Relaxed structures: Mo3Ir

In Mo3Ir, one Ir atom in 8 was replaced by Sc, Hf or Re. All runs used one cell of 32 atoms, in which the atoms and the lattice relaxed.

Sc substituting for Ir in Mo3Ir (Pm-3n), 1 in 8, relaxed in r2SCAN (VASP):
{"group": "Im-3", "cell": {"a": 9.979}, "sites": [["Ir", "6b", 0, 0, 0.5], ["Ir", "8c", 0.25, 0.25, 0.25], ["Mo", "24g", 0, 0.1252, 0.2533], ["Mo", "24g", 0, 0.3746, 0.2505], ["Sc", "2a", 0, 0, 0]]}

Sc substituting for Ir in Mo3Ir (Pm-3n), 1 in 8, relaxed in PBEsol (Quantum ESPRESSO):
{"group": "Im-3", "cell": {"a": 9.902}, "sites": [["Ir", "6b", 0, 0, 0.5], ["Ir", "8c", 0.25, 0.25, 0.25], ["Mo", "24g", 0, 0.1248, 0.2534], ["Mo", "24g", 0, 0.3746, 0.2507], ["Sc", "2a", 0, 0, 0]]}

Hf substituting for Ir in Mo3Ir (Pm-3n), 1 in 8, relaxed in r2SCAN (VASP):
{"group": "Im-3", "cell": {"a": 9.987}, "sites": [["Hf", "2a", 0, 0, 0], ["Ir", "6b", 0, 0, 0.5], ["Ir", "8c", 0.25, 0.25, 0.25], ["Mo", "24g", 0, 0.1255, 0.2539], ["Mo", "24g", 0, 0.3746, 0.2506]]}

Hf substituting for Ir in Mo3Ir (Pm-3n), 1 in 8, relaxed in PBEsol (Quantum ESPRESSO):
{"group": "Im-3", "cell": {"a": 9.913}, "sites": [["Hf", "2a", 0, 0, 0], ["Ir", "6b", 0, 0, 0.5], ["Ir", "8c", 0.25, 0.25, 0.25], ["Mo", "24g", 0, 0.1252, 0.2543], ["Mo", "24g", 0, 0.3747, 0.2506]]}

Re substituting for Ir in Mo3Ir (Pm-3n), 1 in 8, relaxed in r2SCAN (VASP):
{"group": "Im-3", "cell": {"a": 9.952}, "sites": [["Ir", "6b", 0, 0, 0.5], ["Ir", "8c", 0.25, 0.25, 0.25], ["Mo", "24g", 0, 0.1242, 0.2495], ["Mo", "24g", 0, 0.3748, 0.25], ["Re", "2a", 0, 0, 0]]}

Re substituting for Ir in Mo3Ir (Pm-3n), 1 in 8, relaxed in PBEsol (Quantum ESPRESSO):
{"group": "Im-3", "cell": {"a": 9.879}, "sites": [["Ir", "6b", 0, 0, 0.5], ["Ir", "8c", 0.25, 0.25, 0.25], ["Mo", "24g", 0, 0.1243, 0.2498], ["Mo", "24g", 0, 0.3748, 0.2499], ["Re", "2a", 0, 0, 0]]}
